Relaxed structures: C22H16N2

Hydrostatic pressure was applied to C22H16N2. The atoms and the lattice relaxed at each pressure.

C22H16N2 (P21/c), relaxed in HSE06+D3 (VASP) (doubtful: two programs disagree under rVV10):
{"group": "P2_1/c", "cell": {"a": 8.992, "b": 7.625, "c": 11.917, "beta": 93.09}, "sites": [["C", "4e", 0.0842, 0.5478, 0.0928], ["C", "4e", 0.1306, 0.5762, 0.983], ["C", "4e", 0.1778, 0.5985, 0.1946], ["C", "4e", 0.1807, 0.0807, 0.0913], ["C", "4e", 0.2194, 0.1397, 0.9867], ["C", "4e", 0.271, 0.6522, 0.9648], ["C", "4e", 0.2838, 0.0866, 0.1822], ["C", "4e", 0.3601, 0.2065, 0.9729], ["C", "4e", 0.3924, 0.7137, 0.9507], ["C", "4e", 0.4251, 0.1532, 0.169], ["C", "4e", 0.4645, 0.2152, 0.0641], ["H", "4e", 0.0703, 0.0295, 0.1027], ["H", "4e", 0.1077, 0.6346, 0.2626], ["H", "4e", 0.1398, 0.1355, 0.9153], ["H", "4e", 0.2483, 0.0117, 0.7226], ["H", "4e", 0.2502, 0.7086, 0.1773], ["H", "4e", 0.2524, 0.0386, 0.2631], ["H", "4e", 0.3905, 0.2465, 0.3918], ["H", "4e", 0.4935, 0.6577, 0.2608], ["N", "4e", 0.0455, 0.5283, 0.8925]]}

C22H16N2 (P21/c), relaxed in rVV10 (our DFT code) (doubtful: two programs disagree under rVV10):
{"group": "P2_1/c", "cell": {"a": 9.049, "b": 7.385, "c": 11.796, "beta": 93.93}, "sites": [["C", "4e", 0.0858, 0.5476, 0.0953], ["C", "4e", 0.1316, 0.5789, 0.9838], ["C", "4e", 0.1761, 0.0801, 0.0927], ["C", "4e", 0.1812, 0.5975, 0.1996], ["C", "4e", 0.2138, 0.1385, 0.9856], ["C", "4e", 0.272, 0.6555, 0.9663], ["C", "4e", 0.2817, 0.0845, 0.185], ["C", "4e", 0.3556, 0.2035, 0.9709], ["C", "4e", 0.3943, 0.7177, 0.9518], ["C", "4e", 0.4242, 0.1494, 0.1711], ["C", "4e", 0.4626, 0.2117, 0.0637], ["H", "4e", 0.0649, 0.0307, 0.1049], ["H", "4e", 0.1123, 0.6368, 0.2685], ["H", "4e", 0.1326, 0.1352, 0.913], ["H", "4e", 0.2496, 0.0192, 0.7285], ["H", "4e", 0.251, 0.0366, 0.2676], ["H", "4e", 0.2557, 0.7099, 0.183], ["H", "4e", 0.3852, 0.2497, 0.8879], ["H", "4e", 0.4928, 0.6525, 0.2576], ["N", "4e", 0.0446, 0.531, 0.8901]]}

C22H16N2 (P21/c), relaxed in r2SCAN+D3(BJ) (our DFT code) (doubtful: two programs disagree under rVV10):
{"group": "P2_1/c", "cell": {"a": 9.029, "b": 7.412, "c": 11.797, "beta": 93.8}, "sites": [["C", "4e", 0.0854, 0.5488, 0.094], ["C", "4e", 0.1304, 0.5784, 0.9828], ["C", "4e", 0.1794, 0.0826, 0.0904], ["C", "4e", 0.1805, 0.6004, 0.197], ["C", "4e", 0.2178, 0.1423, 0.9845], ["C", "4e", 0.2701, 0.655, 0.965], ["C", "4e", 0.2839, 0.0856, 0.1825], ["C", "4e", 0.3591, 0.207, 0.9707], ["C", "4e", 0.392, 0.7169, 0.9513], ["C", "4e", 0.4259, 0.1499, 0.1694], ["C", "4e", 0.465, 0.2132, 0.0632], ["H", "4e", 0.0685, 0.0332, 0.1017], ["H", "4e", 0.1119, 0.6373, 0.2658], ["H", "4e", 0.1375, 0.1403, 0.9122], ["H", "4e", 0.2506, 0.0136, 0.7251], ["H", "4e", 0.2526, 0.7132, 0.1796], ["H", "4e", 0.2529, 0.037, 0.2642], ["H", "4e", 0.3892, 0.2457, 0.3888], ["H", "4e", 0.4918, 0.6518, 0.2596], ["N", "4e", 0.0438, 0.5294, 0.8906]]}

C22H16N2 (P21/c), at 0.5 GPa, relaxed in HSE06+D3 (VASP) (doubtful: two programs disagree under rVV10):
{"group": "P2_1/c", "cell": {"a": 8.975, "b": 7.421, "c": 11.72, "beta": 93.81}, "sites": [["C", "4e", 0.0851, 0.5482, 0.0949], ["C", "4e", 0.1307, 0.5787, 0.9837], ["C", "4e", 0.1769, 0.0813, 0.0921], ["C", "4e", 0.1794, 0.5996, 0.199], ["C", "4e", 0.2149, 0.1404, 0.9856], ["C", "4e", 0.2715, 0.6559, 0.9661], ["C", "4e", 0.282, 0.0846, 0.1843], ["C", "4e", 0.3566, 0.2053, 0.9715], ["C", "4e", 0.3934, 0.7174, 0.9513], ["C", "4e", 0.4244, 0.1492, 0.1708], ["C", "4e", 0.4629, 0.2122, 0.0642], ["H", "4e", 0.0656, 0.0317, 0.1039], ["H", "4e", 0.1097, 0.6404, 0.267], ["H", "4e", 0.1339, 0.138, 0.913], ["H", "4e", 0.2477, 0.0151, 0.7292], ["H", "4e", 0.2511, 0.036, 0.2665], ["H", "4e", 0.2541, 0.7102, 0.1815], ["H", "4e", 0.3866, 0.2477, 0.389], ["H", "4e", 0.4928, 0.6515, 0.2577], ["N", "4e", 0.0447, 0.5305, 0.891]]}

C22H16N2 (P21/c), at 0.5 GPa, relaxed in rVV10 (our DFT code) (doubtful: two programs disagree under rVV10):
{"group": "P2_1/c", "cell": {"a": 9.032, "b": 7.222, "c": 11.652, "beta": 94.56}, "sites": [["C", "4e", 0.0867, 0.5484, 0.0969], ["C", "4e", 0.1318, 0.5804, 0.9842], ["C", "4e", 0.173, 0.0807, 0.0931], ["C", "4e", 0.1829, 0.5992, 0.2029], ["C", "4e", 0.2103, 0.1382, 0.9844], ["C", "4e", 0.2727, 0.6575, 0.9671], ["C", "4e", 0.28, 0.0842, 0.1867], ["C", "4e", 0.3528, 0.202, 0.9696], ["C", "4e", 0.3955, 0.7195, 0.9521], ["C", "4e", 0.4232, 0.1479, 0.1727], ["C", "4e", 0.461, 0.2101, 0.0638], ["H", "4e", 0.0612, 0.0326, 0.1057], ["H", "4e", 0.1145, 0.6452, 0.2711], ["H", "4e", 0.1282, 0.1355, 0.9107], ["H", "4e", 0.2482, 0.0218, 0.7345], ["H", "4e", 0.2496, 0.0365, 0.2703], ["H", "4e", 0.2605, 0.7103, 0.1854], ["H", "4e", 0.3822, 0.2472, 0.8855], ["H", "4e", 0.4928, 0.6504, 0.2549], ["N", "4e", 0.0439, 0.5318, 0.889]]}

C22H16N2 (P21/c), at 0.5 GPa, relaxed in r2SCAN+D3(BJ) (our DFT code) (doubtful: two programs disagree under rVV10):
{"group": "P2_1/c", "cell": {"a": 9.002, "b": 7.233, "c": 11.622, "beta": 94.45}, "sites": [["C", "4e", 0.0865, 0.5489, 0.096], ["C", "4e", 0.1308, 0.5803, 0.9834], ["C", "4e", 0.1753, 0.0826, 0.0914], ["C", "4e", 0.1825, 0.6009, 0.201], ["C", "4e", 0.213, 0.1414, 0.9837], ["C", "4e", 0.2712, 0.6576, 0.9661], ["C", "4e", 0.2816, 0.0847, 0.1849], ["C", "4e", 0.3553, 0.2048, 0.9694], ["C", "4e", 0.3936, 0.7194, 0.9518], ["C", "4e", 0.4246, 0.1478, 0.1714], ["C", "4e", 0.4628, 0.2109, 0.0634], ["H", "4e", 0.0638, 0.0345, 0.1034], ["H", "4e", 0.1143, 0.6439, 0.2695], ["H", "4e", 0.1315, 0.1401, 0.9102], ["H", "4e", 0.2496, 0.0178, 0.7318], ["H", "4e", 0.2512, 0.0361, 0.2679], ["H", "4e", 0.2578, 0.7129, 0.1832], ["H", "4e", 0.385, 0.2488, 0.386], ["H", "4e", 0.4919, 0.6489, 0.2564], ["N", "4e", 0.0431, 0.5312, 0.8893]]}

C22H16N2 (P21/c), at 1 GPa, relaxed in HSE06+D3 (VASP) (doubtful: two programs disagree under rVV10):
{"group": "P2_1/c", "cell": {"a": 8.966, "b": 7.252, "c": 11.603, "beta": 94.11}, "sites": [["C", "4e", 0.0862, 0.5477, 0.0961], ["C", "4e", 0.1311, 0.5796, 0.9838], ["C", "4e", 0.1744, 0.0803, 0.0934], ["C", "4e", 0.1818, 0.5983, 0.2012], ["C", "4e", 0.2121, 0.1397, 0.9857], ["C", "4e", 0.2724, 0.6571, 0.9663], ["C", "4e", 0.2806, 0.0825, 0.1864], ["C", "4e", 0.3543, 0.2042, 0.9714], ["C", "4e", 0.3946, 0.7186, 0.951], ["C", "4e", 0.4235, 0.1466, 0.1727], ["C", "4e", 0.4614, 0.2106, 0.0649], ["H", "4e", 0.0627, 0.0315, 0.1057], ["H", "4e", 0.1129, 0.6433, 0.2694], ["H", "4e", 0.1306, 0.1381, 0.9124], ["H", "4e", 0.2476, 0.0208, 0.7322], ["H", "4e", 0.2499, 0.0333, 0.2695], ["H", "4e", 0.2586, 0.7089, 0.1833], ["H", "4e", 0.3842, 0.2487, 0.3879], ["H", "4e", 0.493, 0.6476, 0.2552], ["N", "4e", 0.044, 0.532, 0.89]]}

C22H16N2 (P21/c), at 1 GPa, relaxed in rVV10 (our DFT code) (doubtful: two programs disagree under rVV10):
{"group": "P2_1/c", "cell": {"a": 9.02, "b": 7.095, "c": 11.545, "beta": 94.79}, "sites": [["C", "4e", 0.0875, 0.5479, 0.0979], ["C", "4e", 0.1319, 0.5819, 0.9843], ["C", "4e", 0.171, 0.0801, 0.0942], ["C", "4e", 0.1847, 0.598, 0.2049], ["C", "4e", 0.2079, 0.1385, 0.9846], ["C", "4e", 0.2732, 0.6595, 0.9674], ["C", "4e", 0.2789, 0.0817, 0.1884], ["C", "4e", 0.3509, 0.2017, 0.9697], ["C", "4e", 0.3962, 0.7212, 0.9518], ["C", "4e", 0.4227, 0.1448, 0.1743], ["C", "4e", 0.46, 0.2085, 0.0645], ["H", "4e", 0.0588, 0.0328, 0.1072], ["H", "4e", 0.117, 0.6481, 0.2732], ["H", "4e", 0.1252, 0.1373, 0.9103], ["H", "4e", 0.2476, 0.0267, 0.7376], ["H", "4e", 0.2488, 0.033, 0.2727], ["H", "4e", 0.2644, 0.7084, 0.187], ["H", "4e", 0.3802, 0.2476, 0.8848], ["H", "4e", 0.4927, 0.6456, 0.2526], ["N", "4e", 0.0431, 0.534, 0.888]]}

C22H16N2 (P21/c), at 1 GPa, relaxed in r2SCAN+D3(BJ) (our DFT code) (doubtful: two programs disagree under rVV10):
{"group": "P2_1/c", "cell": {"a": 8.985, "b": 7.099, "c": 11.499, "beta": 94.75}, "sites": [["C", "4e", 0.0874, 0.5483, 0.0972], ["C", "4e", 0.1309, 0.5819, 0.9836], ["C", "4e", 0.1728, 0.0821, 0.0924], ["C", "4e", 0.1845, 0.5996, 0.2035], ["C", "4e", 0.2102, 0.1415, 0.9835], ["C", "4e", 0.2718, 0.6597, 0.9664], ["C", "4e", 0.28, 0.0824, 0.1867], ["C", "4e", 0.3531, 0.2042, 0.9692], ["C", "4e", 0.3946, 0.7213, 0.9516], ["C", "4e", 0.4237, 0.1446, 0.1732], ["C", "4e", 0.4615, 0.209, 0.0641], ["H", "4e", 0.0607, 0.035, 0.1047], ["H", "4e", 0.117, 0.6469, 0.2721], ["H", "4e", 0.1281, 0.1417, 0.9092], ["H", "4e", 0.2492, 0.023, 0.7354], ["H", "4e", 0.2498, 0.033, 0.2705], ["H", "4e", 0.2621, 0.711, 0.1852], ["H", "4e", 0.3827, 0.249, 0.3849], ["H", "4e", 0.4921, 0.6442, 0.2539], ["N", "4e", 0.0423, 0.5334, 0.8882]]}

C22H16N2 (P21/c), at 2 GPa, relaxed in HSE06+D3 (VASP):
{"group": "P2_1/c", "cell": {"a": 8.937, "b": 7.038, "c": 11.41, "beta": 94.71}, "sites": [["C", "4e", 0.0877, 0.5475, 0.098], ["C", "4e", 0.131, 0.5824, 0.9841], ["C", "4e", 0.1704, 0.0804, 0.0947], ["C", "4e", 0.1849, 0.5983, 0.205], ["C", "4e", 0.2076, 0.1401, 0.9852], ["C", "4e", 0.2731, 0.6607, 0.9668], ["C", "4e", 0.2781, 0.0802, 0.1892], ["C", "4e", 0.351, 0.2029, 0.9707], ["C", "4e", 0.3958, 0.7221, 0.9508], ["C", "4e", 0.4223, 0.1427, 0.1754], ["C", "4e", 0.4595, 0.2076, 0.0659], ["H", "4e", 0.0578, 0.0334, 0.1075], ["H", "4e", 0.117, 0.652, 0.2726], ["H", "4e", 0.125, 0.1406, 0.9105], ["H", "4e", 0.2461, 0.0268, 0.7391], ["H", "4e", 0.2476, 0.0305, 0.2735], ["H", "4e", 0.2659, 0.7067, 0.186], ["H", "4e", 0.381, 0.2496, 0.8858], ["H", "4e", 0.4932, 0.6416, 0.2512], ["N", "4e", 0.0425, 0.5352, 0.8882]]}

C22H16N2 (P21/c), at 2 GPa, relaxed in rVV10 (our DFT code):
{"group": "P2_1/c", "cell": {"a": 9.001, "b": 6.901, "c": 11.393, "beta": 95.09}, "sites": [["C", "4e", 0.0886, 0.5474, 0.0993], ["C", "4e", 0.1319, 0.5844, 0.9844], ["C", "4e", 0.168, 0.0795, 0.096], ["C", "4e", 0.1868, 0.597, 0.2077], ["C", "4e", 0.2051, 0.1386, 0.985], ["C", "4e", 0.2737, 0.6628, 0.9675], ["C", "4e", 0.2768, 0.0788, 0.1914], ["C", "4e", 0.349, 0.2008, 0.9702], ["C", "4e", 0.397, 0.7242, 0.9506], ["C", "4e", 0.4215, 0.1404, 0.1774], ["C", "4e", 0.4587, 0.2058, 0.0664], ["H", "4e", 0.0551, 0.0337, 0.1093], ["H", "4e", 0.1203, 0.6575, 0.275], ["H", "4e", 0.1221, 0.1393, 0.9096], ["H", "4e", 0.2437, 0.0339, 0.7436], ["H", "4e", 0.2463, 0.0292, 0.2765], ["H", "4e", 0.2714, 0.7034, 0.1887], ["H", "4e", 0.3788, 0.2471, 0.8843], ["H", "4e", 0.4934, 0.639, 0.2485], ["N", "4e", 0.042, 0.5371, 0.8867]]}

C22H16N2 (P21/c), at 2 GPa, relaxed in r2SCAN+D3(BJ) (our DFT code):
{"group": "P2_1/c", "cell": {"a": 8.959, "b": 6.901, "c": 11.327, "beta": 95.19}, "sites": [["C", "4e", 0.0886, 0.5481, 0.099], ["C", "4e", 0.1311, 0.5843, 0.9839], ["C", "4e", 0.1691, 0.0813, 0.0941], ["C", "4e", 0.1869, 0.5989, 0.207], ["C", "4e", 0.2062, 0.1414, 0.9836], ["C", "4e", 0.2727, 0.6628, 0.967], ["C", "4e", 0.2777, 0.0793, 0.1897], ["C", "4e", 0.35, 0.203, 0.9692], ["C", "4e", 0.396, 0.7242, 0.951], ["C", "4e", 0.4224, 0.1402, 0.1761], ["C", "4e", 0.4596, 0.2063, 0.0655], ["H", "4e", 0.0563, 0.0357, 0.1069], ["H", "4e", 0.1203, 0.655, 0.275], ["H", "4e", 0.1234, 0.1434, 0.908], ["H", "4e", 0.2468, 0.0295, 0.7417], ["H", "4e", 0.2475, 0.0291, 0.2746], ["H", "4e", 0.2686, 0.7078, 0.1879], ["H", "4e", 0.3798, 0.2499, 0.3837], ["H", "4e", 0.4926, 0.6376, 0.2498], ["N", "4e", 0.0413, 0.5362, 0.8867]]}
